Relaxed structures: ZnSnSb2

In ZnSnSb2, one Sb atom in 16 was replaced by C, P or Bi. All runs used one cell of 32 atoms, in which the atoms and the lattice relaxed.

C substituting for Sb in ZnSnSb2 (I-42d), 1 in 16, relaxed in r2SCAN (doubtful: the k-mesh, or the interpolation on it, may be too coarse):
32
Lattice="-6.2562 -6.2666 -0.011 -6.2562 6.2666 -0.011 -0.022 6.2666 -12.2702" pbc="T T T"
Sn -9.368 3.214 -12.168
Zn -6.327 6.226 -12.117
Sb -7.596 1.611 -10.653
Sb -11.155 4.803 -10.665
Sb -4.917 4.571 -10.611
Sb -7.805 7.834 -10.64
Sn -3.128 6.248 -9.214
Zn -6.345 9.454 -9.188
Zn -5.855 2.733 -8.859
Sn -9.649 6.499 -8.929
Sb -7.8 4.574 -7.796
C -4.706 1.525 -7.677
Sb -4.706 8.022 -7.677
Sb -1.612 4.574 -7.558
Zn -3.557 2.733 -6.496
Sn -6.019 0.232 -6.436
Zn -9.323 3.187 -6.178
Sn -6.284 6.247 -6.14
Sb -4.513 -1.463 -4.701
Sb -7.863 1.567 -4.725
Sb -1.816 1.611 -4.701
Sb -4.495 4.571 -4.743
Sn -6.3 -3.052 -3.197
Zn -9.341 -0.041 -3.249
Sn -6.237 3.136 -3.051
Zn -3.152 0.064 -3.049
Sb -10.947 1.422 -1.709
Sb -7.823 -1.355 -1.548
Sb -7.823 4.899 -1.548
Sb -4.7 1.422 -1.386
Zn -6.238 -6.203 -0.036
Sn -3.153 -3.131 -0.033

C substituting for Sb in ZnSnSb2 (I-42d), 1 in 16, relaxed in PBEsol (doubtful: the k-mesh, or the interpolation on it, may be too coarse):
32
Lattice="-6.2273 -6.2433 -0.0162 -6.2273 6.2433 -0.0162 -0.0323 6.2433 -12.1418" pbc="T T T"
Sn -9.341 3.206 -12.044
Zn -6.312 6.202 -11.986
Sb -11.139 4.782 -10.556
Sb -7.56 1.618 -10.537
Sb -4.931 4.547 -10.492
Sb -7.775 7.808 -10.536
Sn -3.128 6.223 -9.119
Zn -6.343 9.42 -9.081
Sn -9.61 6.461 -8.851
Zn -5.825 2.708 -8.757
Sb -7.746 4.544 -7.751
C -4.691 1.502 -7.601
Sb -4.691 8.011 -7.601
Sb -1.635 4.544 -7.451
Sn -5.999 0.218 -6.367
Zn -3.557 2.708 -6.444
Zn -9.266 3.176 -6.137
Sn -6.254 6.223 -6.082
Sb -4.47 -1.461 -4.661
Sb -7.833 1.565 -4.682
Sb -1.821 1.618 -4.665
Sb -4.45 4.547 -4.709
Sn -6.268 -3.037 -3.173
Zn -9.296 -0.041 -3.232
Zn -3.14 0.076 -3.022
Sn -6.205 3.133 -3.02
Sb -10.894 1.406 -1.708
Sb -7.788 -1.335 -1.538
Sb -7.788 4.904 -1.538
Sb -4.683 1.406 -1.368
Zn -6.209 -6.167 -0.038
Sn -3.144 -3.11 -0.04

C substituting for Sb in ZnSnSb2 (I-42d), 1 in 16, relaxed in HSE06:
32
Lattice="-6.2018 -6.2263 -0.0247 -6.2018 6.2263 -0.0247 -0.0482 6.2263 -12.4822" pbc="T T T"
Sn -9.313 3.196 -12.397
Zn -6.313 6.176 -12.328
Sb -7.554 1.616 -10.855
Sb -11.073 4.789 -10.874
Sb -4.9 4.532 -10.801
Sb -7.785 7.794 -10.844
Sn -3.116 6.199 -9.39
Zn -6.306 9.388 -9.36
Sn -9.592 6.458 -9.111
Zn -5.83 2.707 -9.007
Sb -7.751 4.566 -7.947
C -4.681 1.493 -7.82
Sb -4.681 7.951 -7.82
Sb -1.612 4.566 -7.693
Sn -5.972 0.232 -6.554
Zn -3.533 2.707 -6.633
Zn -9.258 3.162 -6.304
Sn -6.246 6.199 -6.249
Sb -4.491 -1.437 -4.791
Sb -7.779 1.568 -4.82
Sb -1.809 1.616 -4.785
Sb -4.463 4.532 -4.838
Sn -6.252 -3.03 -3.268
Zn -9.252 -0.051 -3.336
Zn -3.128 0.067 -3.101
Sn -6.173 3.109 -3.112
Sb -10.853 1.423 -1.774
Sb -7.758 -1.354 -1.591
Sb -7.758 4.85 -1.591
Sb -4.664 1.423 -1.409
Zn -6.186 -6.16 -0.057
Sn -3.141 -3.117 -0.046

P substituting for Sb in ZnSnSb2 (I-42d), 1 in 16, relaxed in r2SCAN (doubtful: the k-mesh, or the interpolation on it, may be too coarse):
32
Lattice="-6.3191 -6.3248 -0.0015 -6.3191 6.3248 -0.0015 -0.0035 6.3248 -12.4048" pbc="T T T"
Sn -9.45 3.207 -12.348
Zn -6.34 6.299 -12.33
Sb -7.704 1.593 -10.812
Sb -4.916 4.679 -10.799
Sb -11.235 4.792 -10.827
Sb -7.796 7.917 -10.817
Sn -3.163 6.321 -9.317
Zn -6.34 9.507 -9.297
Sn -9.563 6.406 -9.207
Zn -6.167 3.007 -9.143
P -4.741 1.638 -7.754
Sb -7.883 4.596 -7.769
Sb -4.741 8.07 -7.754
Sb -1.6 4.596 -7.74
Zn -3.316 3.007 -6.365
Sn -6.239 0.081 -6.303
Zn -9.462 3.183 -6.213
Sn -6.32 6.321 -6.191
Sb -4.567 -1.532 -4.683
Sb -8.006 1.592 -4.693
Sb -1.779 1.593 -4.696
Sb -4.567 4.679 -4.71
Sn -6.352 -3.117 -3.162
Zn -9.462 -0.025 -3.18
Zn -3.167 0.035 -3.079
Sn -6.303 3.162 -3.078
Sb -7.899 -1.392 -1.552
Sb -11.063 1.436 -1.64
Sb -7.899 4.915 -1.552
Sb -4.735 1.436 -1.465
Zn -6.312 -6.29 -0.024
Sn -3.176 -3.163 -0.026

P substituting for Sb in ZnSnSb2 (I-42d), 1 in 16, relaxed in PBEsol (doubtful: the k-mesh, or the interpolation on it, may be too coarse):
32
Lattice="-6.3121 -6.3211 -0.0121 -6.3121 6.3211 -0.0121 -0.0244 6.3211 -12.2552" pbc="T T T"
Sn -9.463 3.204 -12.212
Zn -6.354 6.293 -12.191
Sb -7.703 1.6 -10.69
Sb -4.944 4.679 -10.673
Sb -11.251 4.797 -10.711
Sb -7.791 7.917 -10.704
Sn -3.176 6.313 -9.211
Zn -6.344 9.498 -9.196
Sn -9.56 6.397 -9.108
Zn -6.166 2.997 -9.034
P -4.749 1.643 -7.669
Sb -7.879 4.576 -7.69
Sb -4.749 8.077 -7.669
Sb -1.619 4.576 -7.647
Zn -3.332 2.997 -6.304
Sn -6.251 0.076 -6.242
Zn -9.466 3.177 -6.153
Sn -6.323 6.313 -6.126
Sb -4.555 4.679 -4.664
Sb -4.56 -1.524 -4.639
Sb -8.02 1.596 -4.646
Sb -1.796 1.6 -4.647
Zn -9.456 -0.028 -3.158
Sn -6.348 -3.117 -3.137
Zn -3.169 0.037 -3.049
Sn -6.302 3.161 -3.05
Sb -11.053 1.428 -1.64
Sb -7.893 -1.378 -1.547
Sb -4.733 1.428 -1.454
Sb -7.893 4.931 -1.547
Zn -6.305 -6.284 -0.033
Sn -3.172 -3.16 -0.032

P substituting for Sb in ZnSnSb2 (I-42d), 1 in 16, relaxed in HSE06:
32
Lattice="-6.2816 -6.2891 -0.0051 -6.2816 6.2891 -0.0051 -0.0105 6.2891 -12.583" pbc="T T T"
Sn -9.404 3.189 -12.533
Zn -6.317 6.262 -12.505
Sb -7.675 1.59 -10.976
Sb -4.881 4.651 -10.956
Sb -11.164 4.769 -10.991
Sb -7.774 7.877 -10.977
Sn -3.146 6.285 -9.455
Zn -6.303 9.452 -9.436
Zn -6.14 2.992 -9.275
Sn -9.514 6.366 -9.348
P -4.718 1.605 -7.868
Sb -7.847 4.585 -7.882
Sb -1.589 4.585 -7.854
Sb -4.718 8.007 -7.868
Zn -3.295 2.992 -6.461
Sn -6.204 0.077 -6.394
Zn -9.414 3.163 -6.306
Sn -6.29 6.285 -6.281
Sb -4.554 -1.52 -4.75
Sb -7.943 1.588 -4.765
Sb -1.761 1.59 -4.76
Sb -4.555 4.651 -4.781
Sn -6.313 -3.101 -3.208
Zn -9.4 -0.027 -3.236
Zn -3.151 0.038 -3.121
Sn -6.264 3.143 -3.124
Sb -10.994 1.439 -1.672
Sb -7.853 -1.4 -1.579
Sb -7.853 4.873 -1.579
Sb -4.713 1.439 -1.487
Zn -6.274 -6.251 -0.033
Sn -3.161 -3.146 -0.029

P substituting for Sb in ZnSnSb2 (I-42d), 1 in 16, relaxed in HISS:
32
Lattice="-6.2416 -6.2482 -0.0047 -6.2416 6.2482 -0.0047 -0.0098 6.2482 -12.5056" pbc="T T T"
Sn -9.343 3.166 -12.455
Zn -6.276 6.222 -12.431
Sb -7.629 1.577 -10.91
Sb -4.843 4.623 -10.889
Sb -11.086 4.738 -10.923
Sb -7.728 7.824 -10.908
Sn -3.125 6.245 -9.396
Zn -6.262 9.389 -9.38
Sn -9.454 6.327 -9.287
Zn -6.105 2.976 -9.222
P -4.687 1.596 -7.82
Sb -7.799 4.56 -7.831
Sb -1.576 4.56 -7.808
Sb -4.687 7.952 -7.82
Sn -6.163 0.079 -6.357
Zn -3.27 2.976 -6.417
Zn -9.355 3.141 -6.264
Sn -6.249 6.245 -6.243
Sb -4.531 -1.51 -4.721
Sb -7.888 1.576 -4.735
Sb -1.746 1.577 -4.729
Sb -4.531 4.623 -4.75
Sn -6.273 -3.082 -3.188
Zn -9.34 -0.027 -3.213
Zn -3.132 0.035 -3.101
Sn -6.224 3.122 -3.106
Sb -10.924 1.434 -1.659
Sb -7.803 -1.397 -1.569
Sb -7.803 4.836 -1.569
Sb -4.682 1.434 -1.479
Zn -6.233 -6.214 -0.032
Sn -3.141 -3.126 -0.028

Bi substituting for Sb in ZnSnSb2 (I-42d), 1 in 16, relaxed in r2SCAN (doubtful):
32
Lattice="-6.3872 -6.3771 -0.001 -6.3872 6.3771 -0.001 -0.0018 6.3771 -12.5114" pbc="T T T"
Sn -9.569 9.554 -12.505
Zn -6.384 12.733 -12.51
Sb -7.848 1.575 -10.97
Sb -11.327 4.768 -10.951
Sb -4.936 4.791 -10.965
Sb -7.816 7.954 -10.955
Zn -6.476 3.248 -9.462
Sn -9.59 6.384 -9.394
Sn -3.196 6.371 -9.374
Zn -6.386 9.555 -9.392
Bi -4.792 1.855 -7.82
Sb -8.01 4.635 -7.823
Sb -1.573 4.635 -7.818
Sb -4.792 8.124 -7.82
Zn -9.584 3.178 -6.25
Sn -6.387 6.371 -6.267
Sn -6.38 0.007 -6.248
Zn -3.107 3.248 -6.179
Sb -4.643 -1.609 -4.691
Sb -8.154 1.577 -4.687
Sb -1.735 1.575 -4.671
Sb -4.647 4.791 -4.676
Sn -6.376 -3.203 -3.113
Zn -9.588 0 -3.109
Zn -3.199 -0.021 -3.131
Sn -6.401 3.177 -3.137
Sb -7.984 -1.452 -1.565
Sb -4.794 1.432 -1.588
Sb -7.984 4.929 -1.565
Sb -11.175 1.432 -1.543
Zn -6.381 0 -0.022
Sn -3.205 3.174 -0.016

Bi substituting for Sb in ZnSnSb2 (I-42d), 1 in 16, relaxed in PBEsol (doubtful: the k-mesh, or the interpolation on it, may be too coarse):
32
Lattice="-6.3781 -6.3681 0.0037 -6.3781 6.3681 0.0037 0.0075 6.3681 -12.3611" pbc="T T T"
Zn -6.363 12.714 -12.355
Sn -9.543 9.54 -12.347
Sb -7.816 1.568 -10.833
Sb -11.312 4.758 -10.812
Sb -4.929 4.781 -10.83
Sb -7.784 7.938 -10.816
Zn -6.465 3.247 -9.345
Sn -9.574 6.379 -9.273
Sn -3.185 6.364 -9.258
Zn -6.373 9.543 -9.275
Bi -4.779 1.869 -7.723
Sb -7.996 4.621 -7.723
Sb -1.562 4.621 -7.723
Sb -4.779 8.127 -7.723
Sn -6.362 0.011 -6.169
Zn -9.563 3.175 -6.167
Sn -6.373 6.364 -6.188
Zn -3.093 3.247 -6.101
Sb -4.623 -1.61 -4.63
Sb -8.152 1.57 -4.626
Sb -1.742 1.568 -4.613
Sb -4.629 4.781 -4.616
Sn -6.368 -3.198 -3.071
Zn -9.576 -0.002 -3.065
Zn -3.195 -0.022 -3.09
Sn -6.392 3.171 -3.095
Sb -4.786 1.419 -1.566
Sb -7.972 -1.438 -1.541
Sb -11.158 1.419 -1.515
Sb -7.972 4.933 -1.541
Zn -6.368 -0.002 -0.016
Sn -3.198 3.17 -0.014

Bi substituting for Sb in ZnSnSb2 (I-42d), 1 in 16, relaxed in r2SCAN+D3(BJ)-ATM (doubtful: the k-mesh, or the interpolation on it, may be too coarse):
32
Lattice="-6.3533 -6.343 -0.0019 -6.3533 6.343 -0.0019 -0.0035 6.343 -12.4566" pbc="T T T"
Zn -6.351 12.663 -12.457
Sn -9.519 9.503 -12.45
Sb -7.806 1.564 -10.924
Sb -11.272 4.743 -10.904
Sb -4.913 4.766 -10.918
Sb -7.773 7.91 -10.907
Zn -6.446 3.231 -9.424
Sn -9.544 6.352 -9.353
Zn -6.354 9.503 -9.352
Sn -3.18 6.336 -9.332
Bi -4.767 1.855 -7.787
Sb -7.971 4.608 -7.79
Sb -1.564 4.608 -7.783
Sb -4.767 8.085 -7.787
Sn -6.344 0.009 -6.223
Zn -9.534 3.16 -6.223
Sn -6.354 6.336 -6.242
Zn -3.088 3.231 -6.149
Sb -4.616 -1.6 -4.672
Sb -8.115 1.567 -4.668
Sb -4.621 4.766 -4.656
Sb -1.728 1.564 -4.649
Sn -6.342 -3.186 -3.101
Zn -9.538 -0.001 -3.095
Zn -3.183 -0.023 -3.117
Sn -6.368 3.16 -3.126
Sb -7.942 -1.443 -1.559
Sb -4.769 1.423 -1.583
Sb -7.942 4.906 -1.559
Sb -11.115 1.423 -1.536
Zn -6.346 -0.001 -0.024
Sn -3.189 3.157 -0.016

Bi substituting for Sb in ZnSnSb2 (I-42d), 1 in 16, relaxed in HSE06:
32
Lattice="-6.3419 -6.3322 0.0018 -6.3419 6.3322 0.0018 0.0038 6.3322 -12.7033" pbc="T T T"
Sn -9.497 9.49 -12.692
Zn -6.334 12.644 -12.697
Sb -7.803 1.564 -11.132
Sb -11.227 4.736 -11.114
Sb -4.882 4.762 -11.133
Sb -7.771 7.899 -11.119
Zn -6.415 3.22 -9.604
Sn -9.512 6.334 -9.533
Sn -3.171 6.328 -9.516
Zn -6.338 9.489 -9.533
Bi -4.754 1.816 -7.938
Sb -7.94 4.61 -7.938
Sb -1.568 4.61 -7.938
Sb -4.754 8.057 -7.938
Sn -6.337 6.328 -6.361
Sn -6.338 0.002 -6.342
Zn -9.512 3.157 -6.341
Zn -3.093 3.22 -6.273
Sb -4.623 -1.597 -4.761
Sb -8.079 1.567 -4.756
Sb -1.705 1.564 -4.744
Sb -4.626 4.762 -4.744
Sn -6.329 -3.179 -3.159
Zn -9.518 0.003 -3.151
Zn -3.174 -0.02 -3.179
Sn -6.353 3.158 -3.183
Sb -7.927 -1.456 -1.586
Sb -11.095 1.437 -1.56
Sb -4.759 1.437 -1.611
Sb -7.927 4.881 -1.586
Zn -6.336 0.003 -0.02
Sn -3.183 3.153 -0.014

Bi substituting for Sb in ZnSnSb2 (I-42d), 1 in 16, relaxed in HISS:
32
Lattice="-6.3031 -6.2896 0.0008 -6.3031 6.2896 0.0008 0.0019 6.2896 -12.6253" pbc="T T T"
Sn -9.442 9.427 -12.617
Zn -6.298 12.561 -12.62
Sb -7.76 1.555 -11.064
Sb -4.851 4.73 -11.064
Sb -7.729 7.848 -11.052
Sb -11.157 4.705 -11.048
Zn -6.372 3.197 -9.543
Sn -9.453 6.289 -9.477
Sn -3.152 6.285 -9.458
Zn -6.3 9.426 -9.475
Bi -4.726 1.794 -7.89
Sb -7.891 4.581 -7.891
Sb -1.561 4.581 -7.889
Sb -4.726 7.998 -7.89
Sn -6.303 -0.001 -6.302
Zn -9.455 3.136 -6.305
Sn -6.3 6.285 -6.322
Zn -3.08 3.197 -6.237
Sb -4.598 -1.585 -4.732
Sb -8.026 1.559 -4.727
Sb -1.692 1.555 -4.717
Sb -4.601 4.73 -4.716
Zn -3.154 -0.018 -3.161
Sn -6.314 3.138 -3.163
Sn -6.291 -3.158 -3.14
Zn -9.459 0.003 -3.135
Sb -7.879 -1.449 -1.577
Sb -11.027 1.431 -1.553
Sb -4.73 1.431 -1.601
Sb -7.879 4.846 -1.577
Zn -6.298 0.003 -0.02
Sn -3.163 3.132 -0.015
